Relaxed structures: Co8Si

In Co8Si, one Co atom in 24 (next to 11 Co and 1 Si) was replaced by Fe or Zn. All runs used one cell of 27 atoms, in which the atoms and the lattice relaxed.

Fe substituting for Co (next to 11 Co and 1 Si) in Co8Si (I4/mmm), 1 in 24, spin-polarized, relaxed in r2SCAN:
{"group": "Imm2", "cell": {"a": 7.472, "b": 10.535, "c": 7.467}, "sites": [["Co", "2a", 0, 0, 0.6677], ["Co", "4c", 0.1644, 0.5, 0.4996], ["Co", "4c", 0.1668, 0.5, 0.8319], ["Co", "4c", 0.1688, 0.5, 0.1671], ["Co", "4d", 0, 0.3327, 0.3352], ["Co", "4d", 0, 0.3337, 0.664], ["Co", "8e", 0.1644, 0.1677, 0.5016], ["Co", "8e", 0.1679, 0.1677, 0.832], ["Co", "8e", 0.1688, 0.1666, 0.1675], ["Fe", "2a", 0, 0, 0.3371], ["Si", "2a", 0, 0, 0.9965], ["Si", "4d", 0, 0.333, 0.9994]]}

Fe substituting for Co (next to 11 Co and 1 Si) in Co8Si (I4/mmm), 1 in 24, spin-polarized, relaxed in PBEsol:
{"group": "Imm2", "cell": {"a": 7.341, "b": 10.397, "c": 7.341}, "sites": [["Co", "2a", 0, 0, 0.3346], ["Co", "4c", 0.1631, 0.5, 0.4995], ["Co", "4c", 0.1676, 0.5, 0.1679], ["Co", "4c", 0.1691, 0.5, 0.8315], ["Co", "4d", 0, 0.3328, 0.6634], ["Co", "4d", 0, 0.3329, 0.3364], ["Co", "8e", 0.1641, 0.1667, 0.4995], ["Co", "8e", 0.1686, 0.1666, 0.8321], ["Co", "8e", 0.1688, 0.1672, 0.1688], ["Fe", "2a", 0, 0, 0.6634], ["Si", "2a", 0, 0, 0.0028], ["Si", "4d", 0, 0.333, 0.0001]]}

Zn substituting for Co (next to 11 Co and 1 Si) in Co8Si (I4/mmm), 1 in 24, spin-polarized, relaxed in r2SCAN:
{"group": "Imm2", "cell": {"a": 7.479, "b": 10.544, "c": 7.496}, "sites": [["Co", "2a", 0, 0, 0.6696], ["Co", "4c", 0.1637, 0.5, 0.8334], ["Co", "4c", 0.1644, 0.5, 0.4994], ["Co", "4c", 0.1675, 0.5, 0.1678], ["Co", "4d", 0, 0.3326, 0.3353], ["Co", "4d", 0, 0.3341, 0.665], ["Co", "8e", 0.1664, 0.1689, 0.5027], ["Co", "8e", 0.1676, 0.168, 0.8319], ["Co", "8e", 0.1685, 0.1669, 0.165], ["Si", "2a", 0, 0, 0.9903], ["Si", "4d", 0, 0.3334, 0.0013], ["Zn", "2a", 0, 0, 0.3374]]}

Zn substituting for Co (next to 11 Co and 1 Si) in Co8Si (I4/mmm), 1 in 24, spin-polarized, relaxed in PBEsol:
{"group": "Imm2", "cell": {"a": 7.348, "b": 10.382, "c": 7.394}, "sites": [["Co", "2a", 0, 0, 0.6698], ["Co", "4c", 0.1636, 0.5, 0.8325], ["Co", "4c", 0.1642, 0.5, 0.4998], ["Co", "4c", 0.1687, 0.5, 0.1688], ["Co", "4d", 0, 0.3328, 0.3368], ["Co", "4d", 0, 0.3333, 0.663], ["Co", "8e", 0.1664, 0.1688, 0.5034], ["Co", "8e", 0.1689, 0.1673, 0.1657], ["Co", "8e", 0.1692, 0.1677, 0.8312], ["Si", "2a", 0, 0, 0.9884], ["Si", "4d", 0, 0.3327, 0.0001], ["Zn", "2a", 0, 0, 0.3384]]}
